Ta3Nb2Pt (Cmmm)

This crystal was derived from Nb5Pt (Cmmm) by replacing 60% of the Nb by Ta in an ordered pattern.

Structure relaxed by r2SCAN in the program VASP. Relaxed separately: PBEsol (GPAW) and the machine-learned potential MACE-MPA-0.

Computing times, on virtual CPUs of a shared Intel Xeon server
Method | k-points | One run
r2SCAN (VASP) | 9×9×12 | not given
r2SCAN (GPAW) | 9×9×12 | 5.3 min on 8 CPUs
PBEsol (GPAW) | 9×9×12 | 2.3 min on 8 CPUs
MGGAC (VASP) | 9×9×12 | not given
MACE-MPA-0 | n/a | under 1 s on 1 CPU
One run is the wall time to compute the 6-atom cell from scratch, at fixed geometry with those k-points, plus any analysis of its bands, orbitals and charges, which differs between methods.

The density of states is a broadened average over interpolated bands, and can be 20% or more from the value at the Fermi level itself.

The crystal is orthorhombic (Cmmm). Its primitive cell in extended XYZ format, in Å:
6
Lattice="2.3057 -6.7745 0 2.3057 6.7745 0 0 0 3.3379" pbc="T T T"
Ta 0 0 0
Ta 2.306 -2.274 0
Ta 2.306 2.274 0
Nb 2.306 -4.565 1.669
Nb 2.306 4.565 1.669
Pt 2.306 0 1.669

At 0 K, MACE-MPA-0 finds it unstable, with imaginary vibration in a supercell of 24 atoms (down to 50i cm⁻¹).

Method | Formation energy (eV/atom) | Volume per atom (Å³) | Bulk modulus (GPa) | Density of states within 0.4 eV of E_F (states/eV per atom)
r2SCAN | −0.282 | 17.38 | n/a | 0.76
PBEsol | −0.259 | 17.01 | n/a | 0.79
MACE-MPA-0 | −0.275 | 17.73 | 226 | n/a

It has no band gap in r2SCAN, and the states at the Fermi level are mainly Ta d and Nb d.